Relaxed structures: Ir5Co

Films of Ir5Co with (10-10) faces were cut to different thicknesses. Each has the bulk's composition, and bare surfaces. Indices refer to the conventional cell of the ordered crystal (P-62m). On the hexagonal axes of the simpler crystal in which Co and Ir aren't told apart, (10-10) is of the type {11-20}. The in-plane lattice was held at the bulk's, and all atoms relaxed.

The (10-10) surface of Ir5Co (P-62m), 4.0 Å film, spin-polarized, not the ground state, relaxed in PBEsol (Quantum ESPRESSO):
6
Lattice="4.6621 0 0 0 4.3191 0 0 0 15.6914" pbc="T T F"
Ir 4.449 0 6.611
Ir 3.295 2.16 6.61
Co 2.147 0 7.846
Ir 1.012 2.16 7.846
Ir 4.449 0 9.081
Ir 3.295 2.16 9.081

The (10-10) surface of Ir5Co (P-62m), 8.1 Å film, spin-polarized, not the ground state, relaxed in PBEsol (Quantum ESPRESSO):
12
Lattice="4.6621 0 0 0 4.3191 0 0 0 19.7286" pbc="T T F"
Ir 4.492 0 6.645
Ir 3.193 2.16 6.624
Ir 0.91 2.16 7.824
Co 2.237 0 7.882
Ir 0.024 0 9.188
Ir 3.129 2.16 9.164
Ir 2.355 0 10.54
Ir 0.798 2.16 10.565
Co 4.568 0 11.846
Ir 3.241 2.16 11.905
Ir 2.161 0 13.084
Ir 0.862 2.16 13.105

The (10-10) surface of Ir5Co (P-62m), 12.1 Å film, spin-polarized, not the ground state, relaxed in PBEsol (Quantum ESPRESSO):
18
Lattice="4.6621 0 0 0 4.3191 0 0 0 23.7657" pbc="T T F"
Ir 4.482 0 6.649
Ir 3.186 2.16 6.615
Ir 0.896 2.16 7.808
Co 2.232 0 7.86
Ir 0.024 0 9.195
Ir 3.114 2.16 9.161
Ir 2.346 0 10.546
Ir 0.779 2.16 10.572
Co 0.004 0 11.883
Ir 3.173 2.16 11.883
Ir 2.346 0 13.22
Ir 0.779 2.16 13.194
Ir 0.024 0 14.57
Ir 3.114 2.16 14.605
Co 2.232 0 15.905
Ir 0.896 2.16 15.957
Ir 4.482 0 17.117
Ir 3.186 2.16 17.15

The (10-10) surface of Ir5Co (P-62m), 16.1 Å film, spin-polarized, not the ground state, relaxed in PBEsol (Quantum ESPRESSO):
24
Lattice="4.6621 0 0 0 4.3191 0 0 0 27.8028" pbc="T T F"
Ir 4.475 0 6.649
Ir 3.181 2.16 6.616
Ir 0.892 2.16 7.806
Co 2.228 0 7.866
Ir 0.021 0 9.196
Ir 3.11 2.16 9.163
Ir 2.337 0 10.543
Ir 0.777 2.16 10.565
Co 0.006 0 11.873
Ir 3.163 2.16 11.868
Ir 2.348 0 13.223
Ir 0.774 2.16 13.193
Ir 0.017 0 14.58
Ir 3.105 2.16 14.61
Co 2.337 0 15.93
Ir 0.831 2.16 15.935
Ir 3.108 2.16 17.238
Ir 0.006 0 17.26
Ir 2.352 0 18.607
Ir 0.779 2.16 18.64
Co 4.559 0 19.937
Ir 3.223 2.16 19.997
Ir 2.143 0 21.154
Ir 0.85 2.16 21.187
